Relaxed structures: SrGaGeH

In SrGaGeH, one Sr atom in 9 was replaced by Na, La or Bi. All runs used one cell of 36 atoms, in which the atoms and the lattice relaxed.

SrGaGeH (P3m1), relaxed in PBEsol (GPAW):
{"group": "P3m1", "cell": {"a": 4.214, "c": 4.879}, "sites": [["Ga", "1a", 0, 0, 0.5449], ["Ge", "1b", "1/3", "2/3", 0.4264], ["H", "1a", 0, 0, 0.9115], ["Sr", "1c", "2/3", "1/3", 0.988]]}

Na substituting for Sr in SrGaGeH (P3m1), 1 in 9, relaxed in PBEsol (GPAW):
{"group": "R3m", "cell": {"a": 12.581, "c": 14.788}, "sites": [["Ga", "9b", 0.2169, 0.1084, 0.6286], ["Ga", "9b", 0.2214, 0.1107, 0.9593], ["Ga", "9b", 0.2222, 0.4444, 0.9604], ["Ge", "9b", 0.1086, 0.5543, 0.9205], ["Ge", "9b", 0.1093, 0.5547, 0.2497], ["Ge", "9b", 0.1109, 0.2218, 0.9195], ["H", "9b", 0.2176, 0.1088, 0.7469], ["H", "9b", 0.2216, 0.1108, 0.4151], ["H", "9b", 0.2216, 0.4433, 0.7475], ["Na", "3a", 0, 0, 0.7808], ["Sr", "3a", 0, 0, 0.109], ["Sr", "3a", 0, 0, 0.4409], ["Sr", "18c", 0.0017, 0.3349, 0.4399]]}

La substituting for Sr in SrGaGeH (P3m1), 1 in 9, relaxed in PBEsol (GPAW):
{"group": "R3m", "cell": {"a": 12.692, "c": 14.369}, "sites": [["Ga", "9b", 0.2219, 0.4438, 0.9568], ["Ga", "9b", 0.222, 0.4439, 0.2915], ["Ga", "9b", 0.2222, 0.1111, 0.9569], ["Ge", "9b", 0.1103, 0.2205, 0.5901], ["Ge", "9b", 0.1105, 0.2211, 0.9179], ["Ge", "9b", 0.1106, 0.5553, 0.9207], ["H", "9b", 0.2162, 0.1081, 0.7528], ["H", "9b", 0.2207, 0.1103, 0.0814], ["H", "9b", 0.2215, 0.4429, 0.081], ["La", "3a", 0, 0, 0.774], ["Sr", "3a", 0, 0, 0.1068], ["Sr", "3a", 0, 0, 0.4399], ["Sr", "18c", 0.0001, 0.3331, 0.1074]]}

Bi substituting for Sr in SrGaGeH (P3m1), 1 in 9, relaxed in PBEsol (GPAW):
{"group": "R3m", "cell": {"a": 12.674, "c": 14.628}, "sites": [["Bi", "3a", 0, 0, 0.1303], ["Ga", "9b", 0.2154, 0.1077, 0.9614], ["Ga", "9b", 0.22, 0.11, 0.6187], ["Ga", "9b", 0.2204, 0.4408, 0.9639], ["Ge", "9b", 0.1067, 0.5534, 0.2514], ["Ge", "9b", 0.1077, 0.2155, 0.2558], ["Ge", "9b", 0.1107, 0.5554, 0.5828], ["H", "9b", 0.2198, 0.4397, 0.0864], ["H", "9b", 0.2207, 0.4414, 0.4083], ["H", "9b", 0.2222, 0.4444, 0.7487], ["Sr", "3a", 0, 0, 0.4425], ["Sr", "3a", 0, 0, 0.7694], ["Sr", "18c", 0, 0.3359, 0.4396]]}
